Computed properties of CsKO (R3m)

The starting structure is a calculated one from the Open Quantum Materials Database.

How was it computed?
Structure relaxed by PBEsol in the program VASP. Also run on that structure: the hybrid HSE06 (VASP) and r2SCAN (Quantum ESPRESSO). Relaxed separately: the machine-learned potential MACE-MPA-0.

Computing times, on virtual CPUs of a shared Intel Xeon server
Method | k-points | One run
PBEsol (VASP) | 8×8×8 | not given
r2SCAN (Quantum ESPRESSO) | 8×8×8 | 6.5 min on 6 CPUs
TASK (VASP) | 8×8×8 | not given
HSEsol (VASP) | 5×5×5 | not given
HSE06 (VASP) | 5×5×5 | not given
RPA@r2SCAN (VASP) | n/a | not given
MACE-MPA-0 | n/a | under 1 s on 1 CPU
One run is the wall time to compute the 3-atom cell from scratch, at fixed geometry with those k-points, plus any analysis of its bands, orbitals and charges, which differs between methods. The RPA's time for a cell covers about twenty starts of its program, on the primitive cell and several k-meshes, which count as one run.

Where are the atoms?
Trigonal, R3m (No. 160, hexagonal axes), with a = 4.105 Å, c = 18.728 Å
O 3a (0, 0, 0.7512)
K 3a (0, 0, 0.4783)
Cs 3a (0, 0, 0.0042)

Cs has 3 O at 2.81 Å; K has 3 O at 2.63 Å.

What does the calculation predict?
Band gap (eV): PBEsol gives 0.85, HSE06 gives 1.88, r2SCAN gives 1.16
Formation energy (eV/atom): PBEsol gives −1.055, MACE-MPA-0 gives −1.059
Volume per atom (Å³): PBEsol gives 30.37, MACE-MPA-0 gives 36.94
Bulk modulus (GPa): PBEsol gives 6, MACE-MPA-0 gives 8
Harmonic-mean electron mass (m_e): PBEsol gives 0.383
Shear modulus (GPa): PBEsol gives 4, MACE-MPA-0 gives 3
Highest TO phonon at Γ (cm⁻¹): PBEsol gives 272, MACE-MPA-0 gives 255

In PBEsol the gap is indirect; the valence edge is mainly O p. In Quantum ESPRESSO, PBEsol gives a band gap of 0.93 eV and a volume per atom of 29.62 Å³. TASK in the program VASP disagrees on the band gap, giving 3.29 eV.

What is known of its stability?
At 0 K, PBEsol finds no imaginary vibration at the zone centre. The RPA's numerical error is about 5 meV per atom in a crystal with a clear gap and 15 in one without, or at times three times that, so it doesn't resolve smaller differences. In RPA@r2SCAN (VASP), at the PBEsol geometry and so with some strain energy, this crystal's formation energy from the elements is −1.115 eV/atom.